Ba2HfRuO6 (Fm-3m)

The starting structure is that of SrRuO3 (I4/mcm), with Sr replaced by Ba and half of the Ru replaced by Hf in one ordered arrangement.

Method
r2SCAN: meta-GGA DFT (VASP), gave the structure
MACE-MPA-0: machine-learned potential, relaxed for itself

Computing times, on virtual CPUs of a shared AMD EPYC server
Method | k-points | One run
r2SCAN (VASP) | 8×8×8 | not given
r2SCAN (GPAW) | 8×8×8 | 5.5 min on 8 CPUs
HSE06 (VASP) | 4×4×4 | not given
MACE-MPA-0 | n/a | under 1 s on 1 CPU
One run is the wall time to compute the 10-atom cell from scratch, at fixed geometry with those k-points, plus any analysis of its bands, orbitals and charges, which differs between methods.

The density of states is a broadened average over interpolated bands, and can be 20% or more from the value at the Fermi level itself. Bulk Ba2HfRuO6 was computed with parallel spins. At its relaxed geometry under PBEsol, one antiparallel start ends about 85 meV per magnetic atom higher, and no other order was tried. The k-mesh alone can make changes of about 3% in the density of states, so its trend here is hardly resolved.

Structure
The crystal is cubic, Fm-3m (No. 225), with a = 8.161 Å. Its sites are O 24e (0, 0, 0.246); Ru 4a (0, 0, 0); Ba 8c (1/4, 1/4, 1/4); Hf 4b (0, 0, 1/2).

Properties
Formation energy (eV/atom): r2SCAN gives −2.917, MACE-MPA-0 gives −2.716
Spin moment per atom (μB): r2SCAN gives 0.20
Volume per atom (Å³): r2SCAN gives 13.59, MACE-MPA-0 gives 14.09
Bulk modulus (GPa): MACE-MPA-0 gives 167
Density of states at E_F (states/eV per atom): r2SCAN gives 0.29

It has no band gap in r2SCAN, and the states at the Fermi level are mainly Ru d.

Stability
At 0 K, MACE-MPA-0 finds no imaginary vibration in a supercell of 80 atoms.